Relaxed structures: Cd3Hg2SeTe4

Biaxial strain was applied to Cd3Hg2SeTe4 in the (10-10) plane. Positive strain is tensile. Indices refer to the conventional cell of the ordered crystal (R3m). The atoms and the rest of the lattice relaxed, so that the only stress is the imposed one.

Cd3Hg2SeTe4 (R3m), relaxed in r2SCAN:
{"group": "R3m", "cell": {"a": 4.588, "c": 56.034}, "sites": [["Cd", "3a", 0, 0, 0.3999], ["Cd", "3a", 0, 0, 0.5967], ["Cd", "3a", 0, 0, 0.8015], ["Hg", "3a", 0, 0, 0.2029], ["Hg", "3a", 0, 0, 0.9986], ["Se", "3a", 0, 0, 0.2509], ["Te", "3a", 0, 0, 0.0492], ["Te", "3a", 0, 0, 0.4506], ["Te", "3a", 0, 0, 0.6476], ["Te", "3a", 0, 0, 0.8521]]}

Cd3Hg2SeTe4 (R3m), relaxed in HISS:
{"group": "R3m", "cell": {"a": 4.558, "c": 55.74}, "sites": [["Cd", "3a", 0, 0, 0.1985], ["Cd", "3a", 0, 0, 0.4031], ["Cd", "3a", 0, 0, 0.6001], ["Hg", "3a", 0, 0, 0.0015], ["Hg", "3a", 0, 0, 0.7972], ["Se", "3a", 0, 0, 0.7493], ["Te", "3a", 0, 0, 0.1478], ["Te", "3a", 0, 0, 0.3522], ["Te", "3a", 0, 0, 0.5494], ["Te", "3a", 0, 0, 0.9509]]}

Cd3Hg2SeTe4 (R3m), -0.8% biaxial strain in the (10-10) plane, relaxed in r2SCAN:
{"group": "Cm", "cell": {"a": 8.011, "b": 4.551, "c": 18.74, "beta": 98.63}, "sites": [["Cd", "2a", 0.0966, 0.5, 0.7897], ["Cd", "2a", 0.3008, 0.5, 0.4041], ["Cd", "2a", 0.399, 0, 0.1995], ["Hg", "2a", 0.202, 0, 0.6084], ["Hg", "2a", 0.4968, 0.5, 0.9953], ["Se", "2a", 0.2522, 0, 0.7532], ["Te", "2a", 0.05, 0, 0.1481], ["Te", "2a", 0.1477, 0.5, 0.9429], ["Te", "2a", 0.3531, 0.5, 0.5565], ["Te", "2a", 0.4517, 0, 0.3523]]}

Cd3Hg2SeTe4 (R3m), -0.8% biaxial strain in the (10-10) plane, relaxed in PBEsol:
{"group": "Cm", "cell": {"a": 7.937, "b": 4.508, "c": 18.557, "beta": 98.63}, "sites": [["Cd", "2a", 0.0965, 0.5, 0.7897], ["Cd", "2a", 0.3007, 0.5, 0.404], ["Cd", "2a", 0.399, 0, 0.1997], ["Hg", "2a", 0.2019, 0, 0.6083], ["Hg", "2a", 0.4971, 0.5, 0.9954], ["Se", "2a", 0.2521, 0, 0.7532], ["Te", "2a", 0.0501, 0, 0.1482], ["Te", "2a", 0.148, 0.5, 0.943], ["Te", "2a", 0.353, 0.5, 0.5563], ["Te", "2a", 0.4516, 0, 0.3523]]}

Cd3Hg2SeTe4 (R3m), -0.8% biaxial strain in the (10-10) plane, relaxed in HISS:
{"group": "Cm", "cell": {"a": 7.955, "b": 4.521, "c": 18.638, "beta": 98.58}, "sites": [["Cd", "2a", 0.0968, 0.5, 0.7902], ["Cd", "2a", 0.3009, 0.5, 0.4043], ["Cd", "2a", 0.3989, 0, 0.1994], ["Hg", "2a", 0.202, 0, 0.6083], ["Hg", "2a", 0.4968, 0.5, 0.9952], ["Se", "2a", 0.252, 0, 0.7526], ["Te", "2a", 0.0498, 0, 0.1475], ["Te", "2a", 0.1479, 0.5, 0.9434], ["Te", "2a", 0.3532, 0.5, 0.5569], ["Te", "2a", 0.4516, 0, 0.3522]]}

Cd3Hg2SeTe4 (R3m), -0.8% biaxial strain in the (10-10) plane, relaxed in HSE06:
{"group": "Cm", "cell": {"a": 8.004, "b": 4.549, "c": 18.756, "beta": 98.58}, "sites": [["Cd", "2a", 0.0969, 0.5, 0.7903], ["Cd", "2a", 0.3009, 0.5, 0.4041], ["Cd", "2a", 0.399, 0, 0.1995], ["Hg", "2a", 0.202, 0, 0.6082], ["Hg", "2a", 0.4969, 0.5, 0.9954], ["Se", "2a", 0.2519, 0, 0.7526], ["Te", "2a", 0.0498, 0, 0.1477], ["Te", "2a", 0.1479, 0.5, 0.9434], ["Te", "2a", 0.3531, 0.5, 0.5566], ["Te", "2a", 0.4516, 0, 0.3521]]}

Cd3Hg2SeTe4 (R3m), -1.6% biaxial strain in the (10-10) plane, relaxed in r2SCAN:
{"group": "Cm", "cell": {"a": 8.077, "b": 4.514, "c": 18.616, "beta": 99.19}, "sites": [["Cd", "2a", 0.0966, 0.5, 0.7892], ["Cd", "2a", 0.3002, 0.5, 0.4038], ["Cd", "2a", 0.3981, 0, 0.1992], ["Hg", "2a", 0.2011, 0, 0.6082], ["Hg", "2a", 0.4948, 0.5, 0.9948], ["Se", "2a", 0.2537, 0, 0.7538], ["Te", "2a", 0.0508, 0, 0.1484], ["Te", "2a", 0.1478, 0.5, 0.9431], ["Te", "2a", 0.3541, 0.5, 0.5569], ["Te", "2a", 0.4528, 0, 0.3526]]}

Cd3Hg2SeTe4 (R3m), -1.6% biaxial strain in the (10-10) plane, relaxed in PBEsol:
{"group": "Cm", "cell": {"a": 8.003, "b": 4.472, "c": 18.434, "beta": 99.18}, "sites": [["Cd", "2a", 0.0963, 0.5, 0.7892], ["Cd", "2a", 0.2999, 0.5, 0.4037], ["Cd", "2a", 0.3981, 0, 0.1993], ["Hg", "2a", 0.201, 0, 0.608], ["Hg", "2a", 0.4955, 0.5, 0.995], ["Se", "2a", 0.2535, 0, 0.7538], ["Te", "2a", 0.0509, 0, 0.1485], ["Te", "2a", 0.1483, 0.5, 0.9432], ["Te", "2a", 0.354, 0.5, 0.5567], ["Te", "2a", 0.4526, 0, 0.3526]]}

Cd3Hg2SeTe4 (R3m), -1.6% biaxial strain in the (10-10) plane, relaxed in HISS:
{"group": "Cm", "cell": {"a": 8.017, "b": 4.485, "c": 18.513, "beta": 99.11}, "sites": [["Cd", "2a", 0.0967, 0.5, 0.7897], ["Cd", "2a", 0.3003, 0.5, 0.404], ["Cd", "2a", 0.398, 0, 0.1991], ["Hg", "2a", 0.2012, 0, 0.608], ["Hg", "2a", 0.4949, 0.5, 0.9948], ["Se", "2a", 0.2533, 0, 0.7531], ["Te", "2a", 0.0505, 0, 0.1479], ["Te", "2a", 0.148, 0.5, 0.9436], ["Te", "2a", 0.3543, 0.5, 0.5573], ["Te", "2a", 0.4527, 0, 0.3525]]}

Cd3Hg2SeTe4 (R3m), -1.6% biaxial strain in the (10-10) plane, relaxed in HSE06:
{"group": "Cm", "cell": {"a": 8.067, "b": 4.513, "c": 18.63, "beta": 99.11}, "sites": [["Cd", "2a", 0.0969, 0.5, 0.7898], ["Cd", "2a", 0.3003, 0.5, 0.4038], ["Cd", "2a", 0.398, 0, 0.1992], ["Hg", "2a", 0.2012, 0, 0.6079], ["Hg", "2a", 0.4951, 0.5, 0.9949], ["Se", "2a", 0.2533, 0, 0.7532], ["Te", "2a", 0.0505, 0, 0.1481], ["Te", "2a", 0.148, 0.5, 0.9436], ["Te", "2a", 0.3542, 0.5, 0.557], ["Te", "2a", 0.4527, 0, 0.3525]]}

Cd3Hg2SeTe4 (R3m), -2.4% biaxial strain in the (10-10) plane, relaxed in r2SCAN:
{"group": "Cm", "cell": {"a": 8.146, "b": 4.478, "c": 18.49, "beta": 99.76}, "sites": [["Cd", "2a", 0.0967, 0.5, 0.7886], ["Cd", "2a", 0.2997, 0.5, 0.4034], ["Cd", "2a", 0.3971, 0, 0.1988], ["Hg", "2a", 0.2004, 0, 0.6079], ["Hg", "2a", 0.4922, 0.5, 0.9943], ["Se", "2a", 0.2554, 0, 0.7544], ["Te", "2a", 0.0517, 0, 0.1487], ["Te", "2a", 0.1473, 0.5, 0.9433], ["Te", "2a", 0.3554, 0.5, 0.5574], ["Te", "2a", 0.454, 0, 0.3531]]}

Cd3Hg2SeTe4 (R3m), -2.4% biaxial strain in the (10-10) plane, relaxed in PBEsol:
{"group": "Cm", "cell": {"a": 8.072, "b": 4.435, "c": 18.311, "beta": 99.79}, "sites": [["Cd", "2a", 0.0967, 0.5, 0.7886], ["Cd", "2a", 0.2996, 0.5, 0.4033], ["Cd", "2a", 0.3969, 0, 0.1989], ["Hg", "2a", 0.2007, 0, 0.6078], ["Hg", "2a", 0.4921, 0.5, 0.9944], ["Se", "2a", 0.2555, 0, 0.7544], ["Te", "2a", 0.0515, 0, 0.1489], ["Te", "2a", 0.1472, 0.5, 0.9434], ["Te", "2a", 0.3557, 0.5, 0.5571], ["Te", "2a", 0.4541, 0, 0.3531]]}

Cd3Hg2SeTe4 (R3m), -2.4% biaxial strain in the (10-10) plane, relaxed in HISS:
{"group": "Cm", "cell": {"a": 8.081, "b": 4.448, "c": 18.385, "beta": 99.62}, "sites": [["Cd", "2a", 0.0966, 0.5, 0.7892], ["Cd", "2a", 0.2996, 0.5, 0.4036], ["Cd", "2a", 0.3971, 0, 0.1987], ["Hg", "2a", 0.2003, 0, 0.6077], ["Hg", "2a", 0.4929, 0.5, 0.9943], ["Se", "2a", 0.2547, 0, 0.7537], ["Te", "2a", 0.0515, 0, 0.1483], ["Te", "2a", 0.148, 0.5, 0.9438], ["Te", "2a", 0.3554, 0.5, 0.5577], ["Te", "2a", 0.4539, 0, 0.3529]]}

Cd3Hg2SeTe4 (R3m), -2.4% biaxial strain in the (10-10) plane, relaxed in HSE06:
{"group": "Cm", "cell": {"a": 8.131, "b": 4.476, "c": 18.502, "beta": 99.64}, "sites": [["Cd", "2a", 0.0968, 0.5, 0.7893], ["Cd", "2a", 0.2996, 0.5, 0.4035], ["Cd", "2a", 0.3971, 0, 0.1988], ["Hg", "2a", 0.2004, 0, 0.6077], ["Hg", "2a", 0.493, 0.5, 0.9945], ["Se", "2a", 0.2547, 0, 0.7537], ["Te", "2a", 0.0514, 0, 0.1484], ["Te", "2a", 0.1479, 0.5, 0.9438], ["Te", "2a", 0.3553, 0.5, 0.5574], ["Te", "2a", 0.4538, 0, 0.3529]]}

Cd3Hg2SeTe4 (R3m), -2.4% biaxial strain in the (10-10) plane, other dimensions held, relaxed in r2SCAN:
{"group": "Cm", "cell": {"a": 7.946, "b": 4.478, "c": 18.421, "beta": 98.27}, "sites": [["Cd", "2a", 0.102, 0.5, 0.8007], ["Cd", "2a", 0.1997, 0, 0.5959], ["Cd", "2a", 0.404, 0, 0.2112], ["Hg", "2a", 0.0059, 0, 0.0051], ["Hg", "2a", 0.2992, 0.5, 0.3913], ["Se", "2a", 0.2459, 0.5, 0.2458], ["Te", "2a", 0.0466, 0.5, 0.6475], ["Te", "2a", 0.1456, 0, 0.4431], ["Te", "2a", 0.3524, 0, 0.0574], ["Te", "2a", 0.4488, 0.5, 0.8519]]}

Cd3Hg2SeTe4 (R3m), -2.4% biaxial strain in the (10-10) plane, other dimensions held, relaxed in PBEsol:
{"group": "Cm", "cell": {"a": 7.871, "b": 4.435, "c": 18.241, "beta": 98.27}, "sites": [["Cd", "2a", 0.1023, 0.5, 0.8005], ["Cd", "2a", 0.1996, 0, 0.596], ["Cd", "2a", 0.4044, 0, 0.2113], ["Hg", "2a", 0.0054, 0, 0.005], ["Hg", "2a", 0.299, 0.5, 0.3914], ["Se", "2a", 0.2462, 0.5, 0.2458], ["Te", "2a", 0.0464, 0.5, 0.6475], ["Te", "2a", 0.1456, 0, 0.4434], ["Te", "2a", 0.3521, 0, 0.0574], ["Te", "2a", 0.4491, 0.5, 0.8518]]}

Cd3Hg2SeTe4 (R3m), -2.4% biaxial strain in the (10-10) plane, other dimensions held, relaxed in HISS:
{"group": "Cm", "cell": {"a": 7.894, "b": 4.448, "c": 18.322, "beta": 98.26}, "sites": [["Cd", "2a", 0.1022, 0.5, 0.8008], ["Cd", "2a", 0.1997, 0, 0.5958], ["Cd", "2a", 0.404, 0, 0.2106], ["Hg", "2a", 0.0055, 0, 0.0051], ["Hg", "2a", 0.2989, 0.5, 0.3916], ["Se", "2a", 0.2465, 0.5, 0.2465], ["Te", "2a", 0.0467, 0.5, 0.6476], ["Te", "2a", 0.1453, 0, 0.4428], ["Te", "2a", 0.352, 0, 0.0569], ["Te", "2a", 0.4492, 0.5, 0.8523]]}

Cd3Hg2SeTe4 (R3m), -2.4% biaxial strain in the (10-10) plane, other dimensions held, relaxed in HSE06:
{"group": "Cm", "cell": {"a": 7.943, "b": 4.476, "c": 18.438, "beta": 98.26}, "sites": [["Cd", "2a", 0.1022, 0.5, 0.8007], ["Cd", "2a", 0.1998, 0, 0.5959], ["Cd", "2a", 0.404, 0, 0.2106], ["Hg", "2a", 0.0054, 0, 0.005], ["Hg", "2a", 0.2988, 0.5, 0.3916], ["Se", "2a", 0.2465, 0.5, 0.2465], ["Te", "2a", 0.0468, 0.5, 0.6477], ["Te", "2a", 0.1454, 0, 0.4431], ["Te", "2a", 0.352, 0, 0.0569], ["Te", "2a", 0.4492, 0.5, 0.8522]]}
